Relaxed structures: Ga2Al2SnO8

Biaxial strain was applied to Ga2Al2SnO8 in the (001) plane. Positive strain is tensile. Indices refer to the conventional cell of the ordered crystal (C2/m). The atoms and the rest of the lattice relaxed, so that the only stress is the imposed one.

Ga2Al2SnO8 (C2/m), -1% biaxial strain in the (001) plane, relaxed in PBEsol (VASP):
{"group": "C2/m", "cell": {"a": 11.755, "b": 3.009, "c": 9.553, "beta": 123.25}, "sites": [["Al", "4i", 0.2407, 0, 0.6291], ["Ga", "4i", 0.0372, 0.5, 0.7086], ["O", "4i", 0.0754, 0.5, 0.9244], ["O", "4i", 0.11, 0, 0.6808], ["O", "4i", 0.148, 0.5, 0.4632], ["O", "4i", 0.1684, 0, 0.2372], ["Sn", "2a", 0, 0, 0]]}

Ga2Al2SnO8 (C2/m), +1% biaxial strain in the (001) plane, relaxed in PBEsol (VASP):
{"group": "C2/m", "cell": {"a": 11.993, "b": 3.07, "c": 9.478, "beta": 123.65}, "sites": [["Al", "4i", 0.2411, 0, 0.6313], ["Ga", "4i", 0.037, 0.5, 0.7047], ["O", "4i", 0.0687, 0.5, 0.9194], ["O", "4i", 0.1082, 0, 0.6785], ["O", "4i", 0.1487, 0.5, 0.4615], ["O", "4i", 0.1727, 0, 0.2349], ["Sn", "2a", 0, 0, 0]]}

Ga2Al2SnO8 (C2/m), +2% biaxial strain in the (001) plane, relaxed in PBEsol (VASP):
{"group": "C2/m", "cell": {"a": 12.112, "b": 3.1, "c": 9.446, "beta": 123.88}, "sites": [["Al", "4i", 0.2412, 0, 0.6323], ["Ga", "4i", 0.0369, 0.5, 0.7032], ["O", "4i", 0.0658, 0.5, 0.9175], ["O", "4i", 0.1076, 0, 0.678], ["O", "4i", 0.1489, 0.5, 0.4608], ["O", "4i", 0.1743, 0, 0.234], ["Sn", "2a", 0, 0, 0]]}

Ga2Al2SnO8 (C2/m), +2% biaxial strain in the (001) plane, other dimensions held, relaxed in PBEsol (VASP):
{"group": "C2/m", "cell": {"a": 12.112, "b": 3.1, "c": 9.571, "beta": 123.96}, "sites": [["Al", "4i", 0.241, 0, 0.6318], ["Ga", "4i", 0.0368, 0.5, 0.7045], ["O", "4i", 0.0653, 0.5, 0.917], ["O", "4i", 0.1076, 0, 0.6787], ["O", "4i", 0.149, 0.5, 0.461], ["O", "4i", 0.1738, 0, 0.2347], ["Sn", "2a", 0, 0, 0]]}
